Relaxed structures: MoP

The amount of C in MoP was varied, by putting it in place of one P atom in cells of 32 and 8 atoms. In each cell the atoms and the lattice relaxed.

C substituting for P in MoP (P63/mmc), 6.25% C, relaxed in PBEsol:
{"group": "P3m1", "cell": {"a": 6.374, "c": 12.648}, "sites": [["C", "1a", 0, 0, 0.374], ["Mo", "1b", "1/3", "2/3", 0.0011], ["Mo", "1b", "1/3", "2/3", 0.2512], ["Mo", "1b", "1/3", "2/3", 0.4983], ["Mo", "1b", "1/3", "2/3", 0.7489], ["Mo", "3d", 0.3048, 0.1524, 0.4947], ["Mo", "3d", 0.3158, 0.1579, 0.2549], ["Mo", "3d", 0.3344, 0.1672, 0.7491], ["Mo", "3d", 0.3345, 0.1672, 0.0009], ["P", "1a", 0, 0, 0.1248], ["P", "1c", "2/3", "1/3", 0.6178], ["P", "1c", "2/3", "1/3", 0.8734], ["P", "3d", 0.1668, 0.3336, 0.8744], ["P", "3d", 0.1668, 0.3336, 0.6246], ["P", "3d", 0.5007, 0.0015, 0.3744], ["P", "3d", 0.5018, 0.0036, 0.1305]]}

C substituting for P in MoP (P63/mmc), 25% C, relaxed in PBEsol:
8
Lattice="2.6859 1.5507 0 -2.6859 1.5507 0 0 0 12.551" pbc="T T T"
Mo 0 0 0.055
P -0.895 1.551 1.726
Mo 0 0 3.327
C -0.895 1.551 4.692
Mo 0 0 6.071
P 0.895 1.551 7.719
Mo 0 0 9.359
P 0.895 1.551 10.979
